Relaxed structures: CoCu6

The amount of Ag in CoCu6 was varied, by putting it in place of one Cu atom (site 1 of 3) in cells of 28 and 7 atoms. In each cell the atoms and the lattice relaxed.

Ag substituting for Cu (site 1 of 3) in CoCu6 (R-3m), 4.17% Ag, spin-polarized, relaxed in PBEsol:
{"group": "R3m", "cell": {"a": 5.038, "c": 43.509}, "sites": [["Ag", "3a", 0, 0, 0.8572], ["Co", "3a", 0, 0, 0.0001], ["Co", "9b", 0.167, 0.334, 0.3336], ["Cu", "3a", 0, 0, 0.1426], ["Cu", "3a", 0, 0, 0.2872], ["Cu", "3a", 0, 0, 0.4273], ["Cu", "3a", 0, 0, 0.5718], ["Cu", "3a", 0, 0, 0.7139], ["Cu", "9b", 0.0004, 0.5002, 0.7136], ["Cu", "9b", 0.0009, 0.5005, 0.2867], ["Cu", "9b", 0.0044, 0.5022, 0.1412], ["Cu", "9b", 0.1667, 0.3334, 0.1905], ["Cu", "9b", 0.1672, 0.3344, 0.7611], ["Cu", "9b", 0.1688, 0.3377, 0.9065]]}

Ag substituting for Cu (site 1 of 3) in CoCu6 (R-3m), 16.7% Ag, spin-polarized, relaxed in PBEsol:
7
Lattice="2.5832 0 0 -1.2916 -2.2371 0 0 1.4914 -14.624" pbc="T T T"
Co 1.292 -0.746 -14.586
Cu 0 0 -12.585
Cu 1.292 0.746 -10.563
Cu 1.292 -0.746 -8.553
Ag 0 0 -6.268
Cu 0 -1.491 -3.978
Cu 1.292 -0.746 -1.963
